Relaxed structures: TlC4O2F2

In TlC4O2F2, one Tl atom in 4 was replaced by Al, Zn or In. All runs used one cell of 36 atoms, in which the atoms and the lattice relaxed.

TlC4O2F2 (P-1), relaxed in PBEsol:
{"group": "P-1", "cell": {"a": 3.782, "b": 6.872, "c": 10.102, "alpha": 106.94, "beta": 93.69, "gamma": 90.5}, "sites": [["C", "2i", 0.3921, 0.8916, 0.5855], ["C", "2i", 0.3931, 0.7989, 0.4434], ["C", "2i", 0.4911, 0.1948, 0.8003], ["C", "2i", 0.4989, 0.0945, 0.6461], ["F", "2i", 0.2752, 0.7803, 0.6636], ["F", "2i", 0.2788, 0.6055, 0.3943], ["O", "2i", 0.3524, 0.3666, 0.8384], ["O", "2i", 0.3811, 0.9012, 0.1191], ["Tl", "2i", 0.1972, 0.2918, 0.0881]]}

TlC4O2F2 (P-1), relaxed in r2SCAN:
{"group": "P-1", "cell": {"a": 3.692, "b": 6.805, "c": 10.158, "alpha": 106.79, "beta": 93.71, "gamma": 92.93}, "sites": [["C", "2i", 0.3842, 0.8856, 0.5819], ["C", "2i", 0.3997, 0.7944, 0.4417], ["C", "2i", 0.4645, 0.1911, 0.7979], ["C", "2i", 0.4841, 0.0934, 0.6446], ["F", "2i", 0.2568, 0.7672, 0.656], ["F", "2i", 0.2874, 0.5956, 0.3911], ["O", "2i", 0.3356, 0.3637, 0.8353], ["O", "2i", 0.4246, 0.9089, 0.1227], ["Tl", "2i", 0.1754, 0.2871, 0.0914]]}

TlC4O2F2 (P-1), relaxed in HSE06 (doubtful: it relaxed to a cell whose proportions differ from the given one's by over 8%):
{"group": "P-1", "cell": {"a": 4.185, "b": 6.826, "c": 10.138, "alpha": 73.35, "beta": 88.17, "gamma": 88.86}, "sites": [["C", "2i", 0.3904, 0.8987, 0.4126], ["C", "2i", 0.3934, 0.8038, 0.5528], ["C", "2i", 0.4871, 0.2012, 0.2023], ["C", "2i", 0.4966, 0.0971, 0.3559], ["F", "2i", 0.2736, 0.7948, 0.3324], ["F", "2i", 0.2796, 0.6156, 0.5985], ["O", "2i", 0.3641, 0.376, 0.1656], ["O", "2i", 0.4013, 0.8958, 0.8766], ["Tl", "2i", 0.2229, 0.2949, 0.9071]]}

In substituting for Tl in TlC4O2F2 (P-1), 1 in 4, relaxed in PBEsol:
36
Lattice="-7.5032 -0.0659 0.0032 -3.4617 -6.9208 0.0005 -0.8008 3.8557 9.6729" pbc="T T T"
In -10.268 -5.201 0.768
Tl -6.421 -5.224 0.902
O -6.088 -1.032 1.15
O -2.317 -1.111 1.185
O -5.044 -2.978 1.548
O -8.853 -3.158 1.581
C -5.634 -1.928 1.919
C -1.893 -2.017 1.957
F -1.246 0.444 3.285
F -5.002 0.513 3.272
C -2.026 -1.788 3.445
C -5.78 -1.721 3.406
F -10.331 -4.048 3.843
F -6.558 -3.934 3.759
C -1.71 -0.562 4.035
C -5.462 -0.504 4.008
C -9.967 -2.857 4.315
C -6.206 -2.746 4.252
C -5.568 -0.313 5.382
C -1.826 -0.344 5.404
C -6.31 -2.555 5.626
C -10.079 -2.645 5.686
F -5.211 0.874 5.874
F -1.475 0.853 5.875
C -5.995 -1.337 6.228
C -9.766 -1.417 6.27
F -10.541 -3.654 6.434
F -6.76 -3.58 6.36
C -9.932 -1.175 7.75
C -6.121 -1.152 7.72
O -6.681 -0.098 8.128
O -2.989 -0.039 8.112
O -9.532 -2.072 8.549
O -5.674 -2.074 8.462
Tl -5.135 2.08 8.835
Tl -8.885 2.078 8.857
